Trigonal HfZr4C2N3 from first principles

The starting structure is that of ZrN (Fm-3m), with 1/5 of the Zr replaced by Hf and 2/5 of the N replaced by C in one ordered arrangement.

Method
The geometry is from PBE (Quantum ESPRESSO, 45 Ry cutoff) under symmetry constraints. Values from the machine-learned potential PET-OMat-S follow a separate relaxation.

Computing times, on virtual CPUs of a shared server
Method | k-points | One run
PBE (Quantum ESPRESSO) | 10×10×10 | 11 min on 16 CPUs
r2SCAN+rVV10 (VASP) | 10×10×10 | not given
PET-OMat-S | n/a | under 1 s on 1 CPU
One run is the wall time to compute the 10-atom cell from scratch, at fixed geometry with those k-points, plus any analysis of its bands, orbitals and charges, which differs between methods.

The density of states is a broadened average over interpolated bands, and can be 20% or more from the value at the Fermi level itself. The formation energy's elemental references include diamond-cubic C.

Structure
The crystal is trigonal (R-3m). Its primitive cell in extended XYZ format, in Å:
10
Lattice="0 3.2775 0 0 1.6387 -2.8384 -13.3731 0 -1.8922" pbc="T T T"
C -3.998 1.639 -2.838
C -9.375 3.277 -1.892
N -12.135 1.639 -2.838
N -1.238 3.277 -1.892
N -6.687 1.639 -0.946
Zr -2.678 1.639 -0.946
Zr -5.314 3.277 -1.892
Zr -8.059 1.639 -2.838
Zr -10.695 3.277 -3.785
Hf 0 0 0

Properties
Formation energy (eV/atom): PBE gives −1.469, PET-OMat-S gives −1.506
Volume per atom (Å³): PBE gives 12.44, PET-OMat-S gives 12.44
Bulk modulus (GPa): PET-OMat-S gives 230
Density of states at E_F (states/eV per atom): PBE gives 0.25

It has no band gap in PBE, and the states at the Fermi level are mainly Zr d.

Stability
At 0 K, PET-OMat-S finds no imaginary vibration in a supercell of 40 atoms.